Relaxed structures: NbMnAs

One point defect at a time was put into NbMnAs: Mn vacancy; Mn-on-As antisite (next to 3 Mn and 6 Nb). The perfect cell has 27 atoms. Its lattice was held, and the atoms relaxed.

NbMnAs (P-62m), spin-polarized, not the ground state, relaxed in r2SCAN:
{"group": "P-62m", "cell": {"a": 6.616, "c": 3.663}, "sites": [["As", "1a", 0, 0, 0], ["As", "2d", "1/3", "2/3", 0.5], ["Mn", "3g", 0, 0.7514, 0.5], ["Nb", "3f", 0, 0.4142, 0]]}

NbMnAs (P-62m), spin-polarized, not the ground state, relaxed in r2SCAN+rVV10:
{"group": "P-62m", "cell": {"a": 6.576, "c": 3.662}, "sites": [["As", "1b", 0, 0, 0.5], ["As", "2c", "1/3", "2/3", 0], ["Mn", "3f", 0, 0.2483, 0], ["Nb", "3g", 0, 0.5857, 0.5]]}

A neutral Mn vacancy in NbMnAs (P-62m), 27-atom cell, spin-polarized, not the ground state, relaxed in r2SCAN:
26
Lattice="3.3079 -5.7294 -3.6632 -6.6157 0 -3.6632 3.3079 5.7294 -3.6632" pbc="T T T"
Mn -1.643 0 -9.078
As 6.404 0 -7.426
Nb -1.326 -2.373 -7.32
As 0.081 0 -7.324
Nb 2.745 0 -7.333
Nb -1.326 2.373 -7.32
Mn -2.461 -4.337 -5.578
Mn -1.638 0 -5.556
Mn -2.461 4.337 -5.578
As 0.106 -3.911 -5.51
As -3.292 -1.908 -5.488
As 3.322 -1.906 -5.493
As -3.292 1.908 -5.488
As 3.322 1.906 -5.493
As 0.106 3.911 -5.51
Mn 0.801 -1.413 -5.417
Mn 0.801 1.413 -5.417
Nb -1.333 -2.433 -3.692
Nb -3.925 0 -3.682
Nb -1.333 2.433 -3.692
Nb 1.976 -3.309 -3.646
As -0.213 0 -3.556
Nb 2.694 0 -3.648
Nb 1.976 3.309 -3.646
Mn 0.79 -1.406 -1.824
Mn 0.79 1.406 -1.824

A neutral Mn vacancy in NbMnAs (P-62m), 27-atom cell, spin-polarized, not the ground state, relaxed in PBEsol (doubtful):
26
Lattice="3.2185 -5.5746 -3.5241 -6.437 0 -3.5241 3.2185 5.5746 -3.5241" pbc="T T T"
As 0.027 0 -7.065
Nb -1.284 -2.294 -7.034
Nb 2.651 0 -7.048
Nb -1.284 2.294 -7.034
Mn -2.399 -4.191 -5.337
As 0.08 -3.766 -5.295
As 3.222 -1.862 -5.273
As -3.2 -1.849 -5.287
Mn -1.607 0 -5.292
Mn 4.82 0 -5.298
As -3.2 1.849 -5.287
As 3.222 1.862 -5.273
As 0.08 3.766 -5.295
Mn -2.399 4.191 -5.337
Mn 0.793 -1.363 -5.24
Mn 0.793 1.363 -5.24
Nb -1.301 -2.35 -3.556
Nb -1.301 2.35 -3.556
Nb 1.906 -3.256 -3.5
Nb -3.836 0 -3.519
Nb 2.559 0 -3.53
Nb 1.906 3.256 -3.5
As -0.166 0 -3.425
Mn 0.829 -1.38 -1.763
Mn 0.829 1.38 -1.763
As -0.111 0 -0.076

A neutral Mn vacancy in NbMnAs (P-62m), 27-atom cell, spin-polarized, not the ground state, relaxed in r2SCAN+rVV10:
26
Lattice="3.2882 -5.6954 -3.6622 -6.5765 0 -3.6622 3.2882 5.6954 -3.6622" pbc="T T T"
Mn -1.627 0 -9.072
As 6.357 0 -7.428
Nb -1.317 -2.359 -7.317
As 0.087 0 -7.322
Nb 2.737 0 -7.329
Nb -1.317 2.359 -7.317
Mn -2.447 -4.315 -5.581
Mn -1.624 0 -5.559
Mn -2.447 4.315 -5.581
As 0.108 -3.889 -5.509
As -3.271 -1.898 -5.487
As 3.304 -1.895 -5.489
As -3.271 1.898 -5.487
As 3.304 1.895 -5.489
As 0.108 3.889 -5.509
Mn 0.794 -1.401 -5.413
Mn 0.794 1.401 -5.413
Nb -1.328 -2.424 -3.691
Nb -3.901 0 -3.683
Nb -1.328 2.424 -3.691
Nb 1.962 -3.287 -3.646
As -0.222 0 -3.552
Nb 2.674 0 -3.645
Nb 1.962 3.287 -3.646
Mn 0.784 -1.395 -1.823
Mn 0.784 1.395 -1.823

A neutral Mn-on-As antisite (next to 3 Mn and 6 Nb) in NbMnAs (P-62m), 27-atom cell, spin-polarized, not the ground state, relaxed in r2SCAN (doubtful):
{"group": "R3", "cell": {"a": 11.459, "c": 10.99}, "sites": [["As", "3a", 0, 0, 0.4996], ["As", "3a", 0, 0, 0.8338], ["As", "9b", 0.0001, 0.6676, 0.3335], ["As", "9b", 0.0004, 0.3316, 0.1666], ["Mn", "3a", 0, 0, 0.1656], ["Mn", "9b", 0.0791, 0.836, 0.1665], ["Mn", "9b", 0.0823, 0.8327, 0.5], ["Mn", "9b", 0.083, 0.8331, 0.834], ["Nb", "9b", 0.1954, 0.0586, 0.6666], ["Nb", "9b", 0.1958, 0.0587, 0.3338], ["Nb", "9b", 0.1959, 0.0602, 0.9994]]}

A neutral Mn-on-As antisite (next to 3 Mn and 6 Nb) in NbMnAs (P-62m), 27-atom cell, spin-polarized, not the ground state, relaxed in PBEsol:
{"group": "R3", "cell": {"a": 11.149, "c": 10.572}, "sites": [["As", "3a", 0, 0, 0.1668], ["As", "3a", 0, 0, 0.8347], ["As", "9b", 0.001, 0.3341, 0.5005], ["As", "9b", 0.0031, 0.6667, 0.9995], ["Mn", "3a", 0, 0, 0.4996], ["Mn", "9b", 0.0809, 0.8354, 0.5032], ["Mn", "9b", 0.0824, 0.8334, 0.8299], ["Mn", "9b", 0.0838, 0.8347, 0.1651], ["Nb", "9b", 0.1913, 0.0592, 0.663], ["Nb", "9b", 0.192, 0.0577, 0.3373], ["Nb", "9b", 0.1973, 0.062, 0.0012]]}

A neutral Mn-on-As antisite (next to 3 Mn and 6 Nb) in NbMnAs (P-62m), 27-atom cell, spin-polarized, not the ground state, relaxed in r2SCAN+rVV10 (doubtful):
{"group": "R3", "cell": {"a": 11.391, "c": 10.987}, "sites": [["As", "3a", 0, 0, 0.1668], ["As", "3a", 0, 0, 0.8332], ["As", "9b", 0.0002, 0.6676, 0.6669], ["As", "9b", 0.0005, 0.3318, 0.4998], ["Mn", "3a", 0, 0, 0.499], ["Mn", "9b", 0.0791, 0.8356, 0.4998], ["Mn", "9b", 0.0822, 0.8323, 0.8333], ["Mn", "9b", 0.083, 0.8328, 0.1676], ["Nb", "9b", 0.1952, 0.0583, 0.6669], ["Nb", "9b", 0.1953, 0.0581, 0.9998], ["Nb", "9b", 0.1954, 0.06, 0.3329]]}
